Relaxed structures: Li2TaNbO6

A uniaxial stress strained Li2TaNbO6 along [11-20]. Positive strain is tensile. The atoms and the rest of the lattice relaxed, so that the only stress is the imposed one.

Li2TaNbO6 (R3), -1.5% uniaxial strain along [11-20], relaxed in PBEsol (VASP):
10
Lattice="-2.5304 4.4629 -0.0015 -5.0609 -0.0001 -0.0001 2.5306 -1.4891 4.6162" pbc="T T T"
Ta -1.255 2.215 0.113
O -5.338 3.569 1.043
O -0.618 0.696 1.056
O -2.9 2.439 1.053
Li -3.787 0.744 1.721
Nb -1.274 -0.762 2.43
O 0.363 -0.535 3.363
O -2.25 0.587 3.352
O -4.436 2.189 3.366
Li -1.271 2.234 4.073

Li2TaNbO6 (R3), -3% uniaxial strain along [11-20], relaxed in PBEsol (VASP):
10
Lattice="-2.4918 4.477 -0.002 -4.9838 -0.0001 0.0005 2.4914 -1.4946 4.6347" pbc="T T T"
Ta -1.228 2.208 0.111
O -5.264 3.591 1.039
O -0.597 0.7 1.061
O -2.868 2.442 1.055
Li -3.723 0.751 1.742
Nb -1.264 -0.779 2.438
O 0.368 -0.541 3.375
O -2.207 0.599 3.357
O -4.38 2.196 3.381
Li -1.258 2.248 4.1

Li2TaNbO6 (R3), -4.5% uniaxial strain along [11-20], relaxed in PBEsol (VASP):
10
Lattice="-2.4532 4.4938 -0.0045 -4.9068 -0.0001 0.0011 2.4523 -1.5031 4.6535" pbc="T T T"
Ta -1.2 2.202 0.109
O -5.192 3.614 1.034
O -0.578 0.703 1.063
O -2.834 2.447 1.057
Li -3.658 0.759 1.763
Nb -3.709 3.694 2.442
O 0.373 -0.548 3.386
O -2.163 0.611 3.361
O -4.322 2.202 3.392
Li -1.247 2.262 4.126

Li2TaNbO6 (R3), -4.5% uniaxial strain along [11-20], other dimensions held, relaxed in PBEsol (VASP):
10
Lattice="-2.4534 4.4496 0 -4.9068 0 0 2.4534 -1.4832 4.5977" pbc="T T T"
Ta -1.205 2.189 0.109
O -0.563 0.686 1.05
O -2.846 2.41 1.045
O -5.197 3.598 1.027
Li -3.662 0.752 1.749
Nb -1.249 -0.779 2.416
O 0.386 -0.555 3.343
O -2.157 0.627 3.324
O -4.337 2.174 3.351
Li -1.242 2.241 4.08
